Relaxed structures: RuB

In RuB, every Ru atom was replaced by Rh, Os or Ir. Each began in the structure of RuB, and the atoms and the lattice relaxed within its symmetry.

RuB (I41md), relaxed in LDA (VASP):
{"group": "I4_1md", "cell": {"a": 2.811, "c": 9.971}, "sites": [["B", "4a", 0, 0, 0.5823], ["Ru", "4a", 0, 0, 0.0002]]}

RuB (I41md), relaxed in BEEF-vdW (VASP):
{"group": "I4_1md", "cell": {"a": 2.853, "c": 10.133}, "sites": [["B", "4a", 0, 0, 0.5823], ["Ru", "4a", 0, 0, 0.0002]]}

RuB (I41md), relaxed in r2SCAN+D3(BJ)-ATM (our DFT code):
{"group": "I4_1md", "cell": {"a": 2.83, "c": 10.054}, "sites": [["B", "4a", 0, 0, 0.5823], ["Ru", "4a", 0, 0, 0.0002]]}

RuB (I41md), relaxed in HSE06 (our DFT code):
{"group": "I4_1md", "cell": {"a": 2.822, "c": 9.984}, "sites": [["B", "4a", 0, 0, 0.5819], ["Ru", "4a", 0, 0, 0.0006]]}

RuB (I41md), relaxed in rev-vdW-DF2 (CP2K):
{"group": "I4_1md", "cell": {"a": 2.843, "c": 10.106}, "sites": [["B", "4a", 0, 0, 0.5824], ["Ru", "4a", 0, 0, 0.0001]]}

RhB (I41md), relaxed in r2SCAN (our DFT code):
{"group": "I4_1md", "cell": {"a": 2.822, "c": 10.295}, "sites": [["B", "4a", 0, 0, 0.5849], ["Rh", "4a", 0, 0, 0.9976]]}

RhB (I41md), relaxed in PBEsol (our DFT code):
{"group": "I4_1md", "cell": {"a": 2.811, "c": 10.229}, "sites": [["B", "4a", 0, 0, 0.585], ["Rh", "4a", 0, 0, 0.9975]]}

RhB (I41md), relaxed in BEEF-vdW (VASP):
{"group": "I4_1md", "cell": {"a": 2.846, "c": 10.354}, "sites": [["B", "4a", 0, 0, 0.585], ["Rh", "4a", 0, 0, 0.9975]]}

RhB (I41md), relaxed in HSE06 (our DFT code):
{"group": "I4_1md", "cell": {"a": 2.802, "c": 10.261}, "sites": [["B", "4a", 0, 0, 0.585], ["Rh", "4a", 0, 0, 0.9975]]}

RhB (I41md), relaxed in rev-vdW-DF2 (CP2K):
{"group": "I4_1md", "cell": {"a": 2.839, "c": 10.306}, "sites": [["B", "4a", 0, 0, 0.585], ["Rh", "4a", 0, 0, 0.9975]]}

OsB (I41md), relaxed in r2SCAN (our DFT code):
{"group": "I4_1md", "cell": {"a": 2.861, "c": 10.132}, "sites": [["B", "4a", 0, 0, 0.5823], ["Os", "4a", 0, 0, 0.0002]]}

OsB (I41md), relaxed in PBEsol (our DFT code):
{"group": "I4_1md", "cell": {"a": 2.851, "c": 10.101}, "sites": [["B", "4a", 0, 0, 0.5825], ["Os", "4a", 0, 0, 0]]}

OsB (I41md), relaxed in LDA (VASP):
{"group": "I4_1md", "cell": {"a": 2.847, "c": 10.095}, "sites": [["B", "4a", 0, 0, 0.5825], ["Os", "4a", 0, 0, 0]]}

OsB (I41md), relaxed in BEEF-vdW (VASP):
{"group": "I4_1md", "cell": {"a": 2.876, "c": 10.199}, "sites": [["B", "4a", 0, 0, 0.5824], ["Os", "4a", 0, 0, 0.0001]]}

OsB (I41md), relaxed in r2SCAN+D3(BJ)-ATM (our DFT code):
{"group": "I4_1md", "cell": {"a": 2.856, "c": 10.114}, "sites": [["B", "4a", 0, 0, 0.5823], ["Os", "4a", 0, 0, 0.0002]]}

OsB (I41md), relaxed in HSE06 (our DFT code):
{"group": "I4_1md", "cell": {"a": 2.851, "c": 10.064}, "sites": [["B", "4a", 0, 0, 0.5823], ["Os", "4a", 0, 0, 0.0002]]}

OsB (I41md), relaxed in rev-vdW-DF2 (CP2K):
{"group": "I4_1md", "cell": {"a": 2.864, "c": 10.143}, "sites": [["B", "4a", 0, 0, 0.5825], ["Os", "4a", 0, 0, 0]]}

IrB (I41md), relaxed in r2SCAN (our DFT code):
{"group": "I4_1md", "cell": {"a": 2.838, "c": 10.518}, "sites": [["B", "4a", 0, 0, 0.5854], ["Ir", "4a", 0, 0, 0.9971]]}

IrB (I41md), relaxed in PBEsol (our DFT code):
{"group": "I4_1md", "cell": {"a": 2.831, "c": 10.457}, "sites": [["B", "4a", 0, 0, 0.5854], ["Ir", "4a", 0, 0, 0.9971]]}

IrB (I41md), relaxed in BEEF-vdW (VASP):
{"group": "I4_1md", "cell": {"a": 2.865, "c": 10.539}, "sites": [["B", "4a", 0, 0, 0.5853], ["Ir", "4a", 0, 0, 0.9972]]}

IrB (I41md), relaxed in HSE06 (our DFT code):
{"group": "I4_1md", "cell": {"a": 2.818, "c": 10.533}, "sites": [["B", "4a", 0, 0, 0.5854], ["Ir", "4a", 0, 0, 0.9971]]}

IrB (I41md), relaxed in rev-vdW-DF2 (CP2K):
{"group": "I4_1md", "cell": {"a": 2.852, "c": 10.478}, "sites": [["B", "4a", 0, 0, 0.5854], ["Ir", "4a", 0, 0, 0.9971]]}
